Relaxed structures: ZrTi3Si3Ge

In ZrTi3Si3Ge, every Zr atom was replaced by V, Hf or Ta. Each began in the structure of ZrTi3Si3Ge, and the atoms and the lattice relaxed within its symmetry.

VTi3Si3Ge (Pm), relaxed in PBEsol (GPAW):
{"group": "Pm", "cell": {"a": 4.944, "b": 3.639, "c": 6.413, "beta": 90.73}, "sites": [["Ge", "1a", 0.5425, 0, 0.6964], ["Si", "1a", 0.3482, 0, 0.2136], ["Si", "1b", 0.0539, 0.5, 0.2957], ["Si", "1b", 0.8529, 0.5, 0.7957], ["Ti", "1a", 0.0596, 0, 0.5696], ["Ti", "1a", 0.8297, 0, 0.0773], ["Ti", "1b", 0.3313, 0.5, 0.934], ["V", "1b", 0.5758, 0.5, 0.4177]]}

HfTi3Si3Ge (Pm), relaxed in PBEsol (GPAW):
{"group": "Pm", "cell": {"a": 5.067, "b": 3.684, "c": 6.612, "beta": 90.53}, "sites": [["Ge", "1a", 0.5451, 0, 0.2845], ["Hf", "1b", 0.5715, 0.5, 0.5786], ["Si", "1a", 0.3381, 0, 0.8033], ["Si", "1b", 0.0571, 0.5, 0.7107], ["Si", "1b", 0.8591, 0.5, 0.2], ["Ti", "1a", 0.0672, 0, 0.4306], ["Ti", "1a", 0.8278, 0, 0.9243], ["Ti", "1b", 0.3282, 0.5, 0.0681]]}

TaTi3Si3Ge (Pm), relaxed in PBEsol (GPAW):
{"group": "Pm", "cell": {"a": 5.002, "b": 3.674, "c": 6.5, "beta": 90.21}, "sites": [["Ge", "1a", 0.5435, 0, 0.7099], ["Si", "1a", 0.3387, 0, 0.2019], ["Si", "1b", 0.0571, 0.5, 0.2915], ["Si", "1b", 0.8582, 0.5, 0.7987], ["Ta", "1b", 0.5741, 0.5, 0.4185], ["Ti", "1a", 0.0639, 0, 0.5674], ["Ti", "1a", 0.8268, 0, 0.079], ["Ti", "1b", 0.3316, 0.5, 0.9332]]}

VTi3Si3Ge (Pm), held on the lattice of ZrTi3Si3Ge, relaxed in PBEsol (GPAW):
{"group": "Pm", "cell": {"a": 5.082, "b": 3.689, "c": 6.635, "beta": 90.65}, "sites": [["Ge", "1a", 0.5446, 0, 0.3052], ["Si", "1a", 0.3481, 0, 0.7872], ["Si", "1b", 0.0521, 0.5, 0.7033], ["Si", "1b", 0.8529, 0.5, 0.2027], ["Ti", "1a", 0.0636, 0, 0.4304], ["Ti", "1a", 0.8311, 0, 0.9219], ["Ti", "1b", 0.3281, 0.5, 0.0656], ["V", "1b", 0.5734, 0.5, 0.5839]]}
